Relaxed structures: In4Al4P3As5

In In4Al4P3As5, every In atom was replaced by Ga or Sb. Each began in the structure of In4Al4P3As5, and the atoms and the lattice relaxed within its symmetry.

In4Al4P3As5 (Cm), relaxed in r2SCAN+D3(BJ)-ATM:
{"group": "Cm", "cell": {"a": 13.555, "b": 4.085, "c": 14.216, "beta": 100.09}, "sites": [["Al", "2a", 0.1864, 0, 0.5291], ["Al", "2a", 0.1882, 0, 0.0365], ["Al", "2a", 0.4311, 0.5, 0.1466], ["Al", "2a", 0.4485, 0, 0.9229], ["As", "2a", 0.001, 0.5, 0.7672], ["As", "2a", 0.0056, 0, 0.4984], ["As", "2a", 0.2408, 0, 0.375], ["As", "2a", 0.2435, 0.5, 0.6176], ["As", "2a", 0.2649, 0, 0.8927], ["In", "2a", 0.1766, 0.5, 0.2691], ["In", "2a", 0.1961, 0.5, 0.7885], ["In", "2a", 0.4356, 0, 0.3948], ["In", "2a", 0.4384, 0.5, 0.6603], ["P", "2a", 0.0076, 0, 0.0062], ["P", "2a", 0.2508, 0.5, 0.1156], ["P", "2a", 0.4849, 0, 0.2295]]}

In4Al4P3As5 (Cm), relaxed in PBE0:
{"group": "Cm", "cell": {"a": 13.596, "b": 4.096, "c": 14.252, "beta": 100.09}, "sites": [["Al", "2a", 0.1864, 0, 0.529], ["Al", "2a", 0.1882, 0, 0.0365], ["Al", "2a", 0.4312, 0.5, 0.1468], ["Al", "2a", 0.4484, 0, 0.9228], ["As", "2a", 0.001, 0.5, 0.7669], ["As", "2a", 0.0054, 0, 0.4983], ["As", "2a", 0.2411, 0, 0.3747], ["As", "2a", 0.2437, 0.5, 0.6179], ["As", "2a", 0.2646, 0, 0.8924], ["In", "2a", 0.1766, 0.5, 0.2692], ["In", "2a", 0.1958, 0.5, 0.7885], ["In", "2a", 0.4357, 0, 0.3949], ["In", "2a", 0.4384, 0.5, 0.6603], ["P", "2a", 0.0074, 0, 0.0062], ["P", "2a", 0.2507, 0.5, 0.1159], ["P", "2a", 0.4853, 0, 0.2298]]}

Ga4Al4P3As5 (Cm), relaxed in r2SCAN:
{"group": "Cm", "cell": {"a": 13.12, "b": 3.959, "c": 13.702, "beta": 100.1}, "sites": [["Al", "2a", 0.1861, 0, 0.0368], ["Al", "2a", 0.1879, 0, 0.5294], ["Al", "2a", 0.4348, 0.5, 0.1561], ["Al", "2a", 0.4426, 0, 0.9138], ["As", "2a", 0.002, 0.5, 0.7533], ["As", "2a", 0.2473, 0, 0.37], ["As", "2a", 0.2506, 0.5, 0.6251], ["As", "2a", 0.253, 0, 0.8806], ["As", "2a", 0.499, 0.5, 0.4964], ["Ga", "2a", 0.1819, 0.5, 0.2747], ["Ga", "2a", 0.1907, 0.5, 0.7839], ["Ga", "2a", 0.437, 0, 0.3989], ["Ga", "2a", 0.4392, 0.5, 0.6564], ["P", "2a", 0.0016, 0, 0.0047], ["P", "2a", 0.2491, 0.5, 0.1247], ["P", "2a", 0.4971, 0, 0.2451]]}

Ga4Al4P3As5 (Cm), relaxed in PBEsol:
{"group": "Cm", "cell": {"a": 13.102, "b": 3.954, "c": 13.682, "beta": 100.11}, "sites": [["Al", "2a", 0.1861, 0, 0.0371], ["Al", "2a", 0.1879, 0, 0.5293], ["Al", "2a", 0.4346, 0.5, 0.1562], ["Al", "2a", 0.4429, 0, 0.9141], ["As", "2a", 0.0021, 0.5, 0.7533], ["As", "2a", 0.2473, 0, 0.3696], ["As", "2a", 0.2508, 0.5, 0.6253], ["As", "2a", 0.2531, 0, 0.8807], ["As", "2a", 0.4987, 0.5, 0.4962], ["Ga", "2a", 0.1816, 0.5, 0.2744], ["Ga", "2a", 0.1909, 0.5, 0.7841], ["Ga", "2a", 0.437, 0, 0.3985], ["Ga", "2a", 0.4394, 0.5, 0.6564], ["P", "2a", 0.0016, 0, 0.0049], ["P", "2a", 0.249, 0.5, 0.1249], ["P", "2a", 0.4971, 0, 0.245]]}

Ga4Al4P3As5 (Cm), relaxed in r2SCAN+D3(BJ)-ATM:
{"group": "Cm", "cell": {"a": 13.073, "b": 3.945, "c": 13.653, "beta": 100.1}, "sites": [["Al", "2a", 0.1861, 0, 0.0368], ["Al", "2a", 0.1879, 0, 0.5294], ["Al", "2a", 0.4348, 0.5, 0.1561], ["Al", "2a", 0.4427, 0, 0.9138], ["As", "2a", 0.002, 0.5, 0.7533], ["As", "2a", 0.2473, 0, 0.37], ["As", "2a", 0.2506, 0.5, 0.6251], ["As", "2a", 0.2531, 0, 0.8806], ["As", "2a", 0.4989, 0.5, 0.4964], ["Ga", "2a", 0.1818, 0.5, 0.2746], ["Ga", "2a", 0.1908, 0.5, 0.784], ["Ga", "2a", 0.437, 0, 0.3989], ["Ga", "2a", 0.4393, 0.5, 0.6564], ["P", "2a", 0.0016, 0, 0.0047], ["P", "2a", 0.2491, 0.5, 0.1247], ["P", "2a", 0.4971, 0, 0.2451]]}

Ga4Al4P3As5 (Cm), relaxed in PBE0:
{"group": "Cm", "cell": {"a": 13.129, "b": 3.96, "c": 13.714, "beta": 100.09}, "sites": [["Al", "2a", 0.1862, 0, 0.0369], ["Al", "2a", 0.1878, 0, 0.5293], ["Al", "2a", 0.4346, 0.5, 0.1559], ["Al", "2a", 0.4429, 0, 0.9143], ["As", "2a", 0.002, 0.5, 0.7536], ["As", "2a", 0.2471, 0, 0.3698], ["As", "2a", 0.2506, 0.5, 0.625], ["As", "2a", 0.2533, 0, 0.8809], ["As", "2a", 0.499, 0.5, 0.4964], ["Ga", "2a", 0.1816, 0.5, 0.2744], ["Ga", "2a", 0.1909, 0.5, 0.7842], ["Ga", "2a", 0.437, 0, 0.3987], ["Ga", "2a", 0.4393, 0.5, 0.6565], ["P", "2a", 0.0018, 0, 0.0049], ["P", "2a", 0.2491, 0.5, 0.1246], ["P", "2a", 0.4968, 0, 0.2447]]}

Sb4Al4P3As5 (Cm), unstable to distortion according to a learned potential, relaxed in PBEsol:
{"group": "Cm", "cell": {"a": 12.993, "b": 3.932, "c": 16.976, "beta": 107.71}, "sites": [["Al", "2a", 0.192, 0, 0.5207], ["Al", "2a", 0.1944, 0, 0.0372], ["Al", "2a", 0.4354, 0, 0.9292], ["Al", "2a", 0.4573, 0.5, 0.1305], ["As", "2a", 0.2304, 0, 0.3832], ["As", "2a", 0.2384, 0, 0.9039], ["As", "2a", 0.2385, 0.5, 0.6105], ["As", "2a", 0.464, 0, 0.7871], ["As", "2a", 0.4951, 0.5, 0.5023], ["P", "2a", 0.0043, 0, 0.0024], ["P", "2a", 0.0095, 0.5, 0.2114], ["P", "2a", 0.2679, 0.5, 0.1037], ["Sb", "2a", 0.1729, 0.5, 0.7946], ["Sb", "2a", 0.2112, 0.5, 0.2693], ["Sb", "2a", 0.4407, 0, 0.391], ["Sb", "2a", 0.4482, 0.5, 0.673]]}

Sb4Al4P3As5 (Cm), unstable to distortion according to a learned potential, relaxed in r2SCAN+D3(BJ)-ATM:
{"group": "Cm", "cell": {"a": 13.072, "b": 3.93, "c": 17.138, "beta": 108.21}, "sites": [["Al", "2a", 0.1919, 0, 0.5198], ["Al", "2a", 0.1951, 0, 0.0368], ["Al", "2a", 0.4354, 0, 0.9296], ["Al", "2a", 0.4576, 0.5, 0.1286], ["As", "2a", 0.2301, 0, 0.3838], ["As", "2a", 0.2385, 0.5, 0.6082], ["As", "2a", 0.2394, 0, 0.905], ["As", "2a", 0.4646, 0, 0.789], ["As", "2a", 0.4968, 0.5, 0.5023], ["P", "2a", 0.0055, 0, 0.0014], ["P", "2a", 0.0097, 0.5, 0.208], ["P", "2a", 0.2694, 0.5, 0.1005], ["Sb", "2a", 0.1727, 0.5, 0.7975], ["Sb", "2a", 0.2087, 0.5, 0.2706], ["Sb", "2a", 0.4393, 0, 0.3929], ["Sb", "2a", 0.4454, 0.5, 0.676]]}

Sb4Al4P3As5 (Cm), unstable to distortion according to a learned potential, relaxed in PBE0:
{"group": "Cm", "cell": {"a": 13.284, "b": 3.93, "c": 17.294, "beta": 109.38}, "sites": [["Al", "2a", 0.1914, 0, 0.5187], ["Al", "2a", 0.1969, 0, 0.0361], ["Al", "2a", 0.435, 0, 0.9302], ["Al", "2a", 0.4591, 0.5, 0.1276], ["As", "2a", 0.2322, 0, 0.3847], ["As", "2a", 0.237, 0.5, 0.6082], ["As", "2a", 0.2395, 0, 0.904], ["As", "2a", 0.4653, 0, 0.7901], ["As", "2a", 0.4984, 0.5, 0.5013], ["P", "2a", 0.0077, 0, 0.0014], ["P", "2a", 0.0098, 0.5, 0.2078], ["P", "2a", 0.2727, 0.5, 0.0986], ["Sb", "2a", 0.1694, 0.5, 0.7973], ["Sb", "2a", 0.2065, 0.5, 0.2728], ["Sb", "2a", 0.4372, 0, 0.3926], ["Sb", "2a", 0.4419, 0.5, 0.6785]]}

Ga4Al4P3As5 (Cm), held on the lattice of In4Al4P3As5, relaxed in r2SCAN:
{"group": "Cm", "cell": {"a": 13.604, "b": 4.099, "c": 14.268, "beta": 100.08}, "sites": [["Al", "2a", 0.1861, 0, 0.0368], ["Al", "2a", 0.188, 0, 0.5292], ["Al", "2a", 0.4351, 0.5, 0.1559], ["Al", "2a", 0.4423, 0, 0.9141], ["As", "2a", 0.0018, 0.5, 0.7536], ["As", "2a", 0.2473, 0, 0.37], ["As", "2a", 0.2504, 0.5, 0.6249], ["As", "2a", 0.2529, 0, 0.8807], ["As", "2a", 0.4994, 0.5, 0.4965], ["Ga", "2a", 0.1824, 0.5, 0.2745], ["Ga", "2a", 0.1904, 0.5, 0.784], ["Ga", "2a", 0.4374, 0, 0.3987], ["Ga", "2a", 0.4389, 0.5, 0.6565], ["P", "2a", 0.0016, 0, 0.0049], ["P", "2a", 0.249, 0.5, 0.1247], ["P", "2a", 0.4971, 0, 0.245]]}

Ga4Al4P3As5 (Cm), held on the lattice of In4Al4P3As5, relaxed in PBEsol:
{"group": "Cm", "cell": {"a": 13.571, "b": 4.093, "c": 14.215, "beta": 100.15}, "sites": [["Al", "2a", 0.1861, 0, 0.0371], ["Al", "2a", 0.1879, 0, 0.5291], ["Al", "2a", 0.4349, 0.5, 0.156], ["Al", "2a", 0.4426, 0, 0.9144], ["As", "2a", 0.002, 0.5, 0.7535], ["As", "2a", 0.2473, 0, 0.3696], ["As", "2a", 0.2505, 0.5, 0.6251], ["As", "2a", 0.2529, 0, 0.8808], ["As", "2a", 0.499, 0.5, 0.4962], ["Ga", "2a", 0.1821, 0.5, 0.2743], ["Ga", "2a", 0.1906, 0.5, 0.7841], ["Ga", "2a", 0.4373, 0, 0.3984], ["Ga", "2a", 0.439, 0.5, 0.6565], ["P", "2a", 0.0017, 0, 0.0051], ["P", "2a", 0.2489, 0.5, 0.1248], ["P", "2a", 0.4971, 0, 0.2449]]}

Ga4Al4P3As5 (Cm), held on the lattice of In4Al4P3As5, relaxed in r2SCAN+D3(BJ)-ATM:
{"group": "Cm", "cell": {"a": 13.555, "b": 4.085, "c": 14.216, "beta": 100.09}, "sites": [["Al", "2a", 0.1861, 0, 0.0368], ["Al", "2a", 0.1879, 0, 0.5292], ["Al", "2a", 0.4351, 0.5, 0.1559], ["Al", "2a", 0.4424, 0, 0.9141], ["As", "2a", 0.0018, 0.5, 0.7536], ["As", "2a", 0.2473, 0, 0.37], ["As", "2a", 0.2504, 0.5, 0.6249], ["As", "2a", 0.2529, 0, 0.8807], ["As", "2a", 0.4993, 0.5, 0.4964], ["Ga", "2a", 0.1824, 0.5, 0.2745], ["Ga", "2a", 0.1905, 0.5, 0.784], ["Ga", "2a", 0.4373, 0, 0.3987], ["Ga", "2a", 0.4389, 0.5, 0.6565], ["P", "2a", 0.0016, 0, 0.0049], ["P", "2a", 0.249, 0.5, 0.1247], ["P", "2a", 0.4971, 0, 0.245]]}

Ga4Al4P3As5 (Cm), held on the lattice of In4Al4P3As5, relaxed in PBE0:
{"group": "Cm", "cell": {"a": 13.596, "b": 4.097, "c": 14.252, "beta": 100.09}, "sites": [["Al", "2a", 0.1861, 0, 0.0369], ["Al", "2a", 0.1879, 0, 0.5291], ["Al", "2a", 0.435, 0.5, 0.1557], ["Al", "2a", 0.4426, 0, 0.9144], ["As", "2a", 0.0019, 0.5, 0.7538], ["As", "2a", 0.2472, 0, 0.3699], ["As", "2a", 0.2504, 0.5, 0.6249], ["As", "2a", 0.253, 0, 0.8809], ["As", "2a", 0.4994, 0.5, 0.4964], ["Ga", "2a", 0.1822, 0.5, 0.2744], ["Ga", "2a", 0.1906, 0.5, 0.7841], ["Ga", "2a", 0.4373, 0, 0.3986], ["Ga", "2a", 0.4389, 0.5, 0.6566], ["P", "2a", 0.0018, 0, 0.005], ["P", "2a", 0.249, 0.5, 0.1246], ["P", "2a", 0.4969, 0, 0.2447]]}
